Relaxed structures: SiO2

Biaxial strain was applied to SiO2 in the (001) plane. Positive strain is tensile. The atoms and the rest of the lattice relaxed, so that the only stress is the imposed one.

SiO2 (I-42d), relaxed in PBE (VASP):
{"group": "I-42d", "cell": {"a": 5.042, "c": 7.383}, "sites": [["O", "8d", 0.0893, 0.25, 0.125], ["Si", "4a", 0, 0, 0]]}

SiO2 (I-42d), +0.5% biaxial strain in the (001) plane, relaxed in PBE (VASP):
{"group": "I-42d", "cell": {"a": 5.067, "c": 7.369}, "sites": [["O", "8d", 0.086, 0.25, 0.125], ["Si", "4a", 0, 0, 0]]}

SiO2 (I-42d), +0.5% biaxial strain in the (001) plane, relaxed in LDA (ABINIT):
{"group": "I-42d", "cell": {"a": 4.955, "c": 7.263}, "sites": [["O", "8d", 0.0922, 0.25, 0.125], ["Si", "4a", 0, 0, 0]]}

SiO2 (I-42d), +1% biaxial strain in the (001) plane, relaxed in PBE (VASP):
{"group": "I-42d", "cell": {"a": 5.092, "c": 7.358}, "sites": [["O", "8d", 0.0823, 0.25, 0.125], ["Si", "4a", 0, 0, 0]]}

SiO2 (I-42d), +1% biaxial strain in the (001) plane, relaxed in LDA (ABINIT):
{"group": "I-42d", "cell": {"a": 4.98, "c": 7.252}, "sites": [["O", "8d", 0.0887, 0.25, 0.125], ["Si", "4a", 0, 0, 0]]}

SiO2 (I-42d), +1.5% biaxial strain in the (001) plane, relaxed in PBE (VASP):
{"group": "I-42d", "cell": {"a": 5.117, "c": 7.345}, "sites": [["O", "8d", 0.0786, 0.25, 0.125], ["Si", "4a", 0, 0, 0]]}

SiO2 (I-42d), +1.5% biaxial strain in the (001) plane, relaxed in LDA (ABINIT):
{"group": "I-42d", "cell": {"a": 5.005, "c": 7.242}, "sites": [["O", "8d", 0.0851, 0.25, 0.125], ["Si", "4a", 0, 0, 0]]}

SiO2 (I-42d), +1.5% biaxial strain in the (001) plane, other dimensions held, relaxed in PBE (VASP):
{"group": "I-42d", "cell": {"a": 5.117, "c": 7.383}, "sites": [["O", "8d", 0.0767, 0.25, 0.125], ["Si", "4a", 0, 0, 0]]}

SiO2 (I-42d), +1.5% biaxial strain in the (001) plane, other dimensions held, relaxed in LDA (ABINIT):
{"group": "I-42d", "cell": {"a": 5.005, "c": 7.271}, "sites": [["O", "8d", 0.0837, 0.25, 0.125], ["Si", "4a", 0, 0, 0]]}
